Trigonal LiZnSeCl from first principles

This crystal was derived from LiMgSeCl (R3m) by replacing Mg by Zn.

How was it computed?
VASP relaxed the cell in r2SCAN, with PBE PAW potentials (Li_sv, Cl, Zn, Se), a 520 eV cutoff, Gaussian smearing of 0.02 eV. That geometry also served for the hybrid HSE06 (VASP). A copy was also relaxed with PBEsol (GPAW).

Computing times, on virtual CPUs of a shared Intel Xeon server
Method | k-points | One run
r2SCAN (VASP) | 8×8×8 | not given
PBEsol (GPAW) | 8×8×8 | 2 min on 2 CPUs
rSCAN (GPAW) | 8×8×8 | 6.4 min on 2 CPUs
TASK (GPAW) | 8×8×8 | 2.7 min on 2 CPUs
DD-PBE0 (VASP) | 5×5×5 | not given
HSE06 (VASP) | 4×4×4 | not given
RPA@r2SCAN (VASP) | n/a | not given
HSE06+BSE (VASP) | 8×8×8 | not given
One run is the wall time to compute the 4-atom cell from scratch, at fixed geometry with those k-points, plus any analysis of its bands, orbitals and charges, which differs between methods. One run of DD-PBE0 (VASP) leaves out the run for its permittivity. Semilocal runs correct the energies, forces and stresses of HSE06 (VASP) for a coarse k-mesh, and a single run's time leaves them out. The time of a method with +BSE in its name includes its semilocal bands and screening, but not the run whose gap it borrows. The RPA's time for a cell covers about twenty starts of its program, on the primitive cell and several k-meshes, which count as one run.

For the thermal conductivity, force constants were fitted to randomly displaced supercells, with k-meshes of their own, for the phonons' Boltzmann equation with three-phonon, four-phonon and isotope scattering. The crystal is perfect, ordered and at its 0 K volume, and conduction and scattering by electrons are left out. With r2SCAN or PBEsol, half of about 90 measured crystals came within a fifth and nine in ten within a factor of 2, not counting the softest and most anharmonic, for which no value is given. Where no program gave Born charges under r2SCAN, PBEsol's were used, which in eleven tests changed a value by up to 4%. A learned potential lacks long-range dipole forces, and is typically 10 to 25% from DFT. The HSE06 k-mesh is coarse, which can put its gap about 0.05 eV off.

Where are the atoms?
Trigonal, R3m (No. 160, hexagonal axes), with a = 3.978 Å, c = 19.406 Å
Li 3a (0, 0, 0.0015)
Zn 3a (0, 0, 0.4997)
Cl 3a (0, 0, 0.3730)
Se 3a (0, 0, 0.8699)

What does the calculation predict?
Property | Method and value
Band gap (eV) | r2SCAN gives 2.68, HSE06 gives 3.27, PBEsol gives 2.05
Formation energy (eV/atom) | r2SCAN gives −1.392, PBEsol gives −1.194
Volume per atom (Å³) | r2SCAN gives 22.16, PBEsol gives 21.95
Mean lattice thermal conductivity at 300 K (W/(m K)) | r2SCAN gives 7.21, PBEsol gives 8.27

In r2SCAN the gap is direct; the valence edge is mainly Se p; the conduction edge is mainly Zn s and Se s. Excitons were added by the Bethe-Salpeter equation (HSE06+BSE, in VASP), on r2SCAN bands moved rigidly to the gap of HSE06. The equation's k-mesh and limited bands can put its refractive index 5% off, or 10% near the absorption edge. HSE06's gap is often 1 to 3 eV too narrow in a wide-gap crystal, and about 1 eV in a thin film, which puts the excitons too low by as much, and an index up to 15% too high. In HSE06+BSE, the mean refractive index at 589 nm is 2.37.

What is known of its stability?
At 0 K, PBEsol finds no imaginary vibration at the zone centre. The RPA's numerical error is about 5 meV per atom in a crystal with a clear gap and 15 in one without, or at times three times that, so it doesn't resolve smaller differences. In RPA@r2SCAN (VASP), at the r2SCAN geometry, this crystal's formation energy from the elements is −1.411 eV/atom.